Relaxed structures: LaCuCoGe2

Films of LaCuCoGe2 with (100) faces were cut to different thicknesses. Each has the bulk's composition, and bare surfaces. The in-plane lattice was held at the bulk's, and all atoms relaxed.

The (100) surface of LaCuCoGe2 (I-4m2), 4.1 Å film, spin-polarized, relaxed in PBEsol (VASP):
10
Lattice="10.0199 0 0 0 4.1411 0 0 0 15.0706" pbc="T T F"
Ge 1.179 2.071 6.042
Cu 2.307 0 6.424
Ge 8.588 2.071 6.518
La 5.11 2.071 6.79
Co 7.866 0 7.329
Co 2.856 2.071 7.742
La 0.1 0 8.28
Ge 3.578 0 8.552
Cu 7.317 2.071 8.647
Ge 6.189 0 9.029

The (100) surface of LaCuCoGe2 (I-4m2), 6.2 Å film, spin-polarized, relaxed in PBEsol (VASP):
15
Lattice="10.0199 0 0 0 4.1411 0 0 0 17.1412" pbc="T T F"
Ge 8.544 2.071 6.294
La 5.267 2.071 6.488
Ge 1.29 2.071 6.608
Co 7.609 0 6.72
Cu 2.365 0 6.796
Ge 3.832 0 8.571
Ge 6.288 0 8.571
La 9.813 0 8.571
Co 2.577 2.071 8.571
Cu 7.501 2.071 8.571
Cu 2.365 0 10.346
Co 7.609 0 10.422
Ge 1.29 2.071 10.534
La 5.267 2.071 10.653
Ge 8.544 2.071 10.847

The (100) surface of LaCuCoGe2 (I-4m2), 8.3 Å film, spin-polarized, relaxed in PBEsol (VASP):
20
Lattice="10.0199 0 0 0 4.1411 0 0 0 19.2118" pbc="T T F"
Ge 1.206 2.071 6.401
Ge 8.479 2.071 6.351
Cu 2.305 0 6.687
La 5.367 2.071 6.664
Co 7.552 0 6.937
Co 2.649 2.071 8.234
La 9.861 0 8.426
Ge 3.804 0 8.525
Cu 7.517 2.071 8.653
Ge 6.371 0 8.949
Ge 1.361 2.071 10.263
Cu 2.507 0 10.559
Ge 8.814 2.071 10.687
La 4.851 2.071 10.786
Co 7.659 0 10.978
Co 2.542 2.071 12.275
La 0.357 0 12.548
Cu 7.315 2.071 12.525
Ge 6.216 0 12.811
Ge 3.47 0 12.861
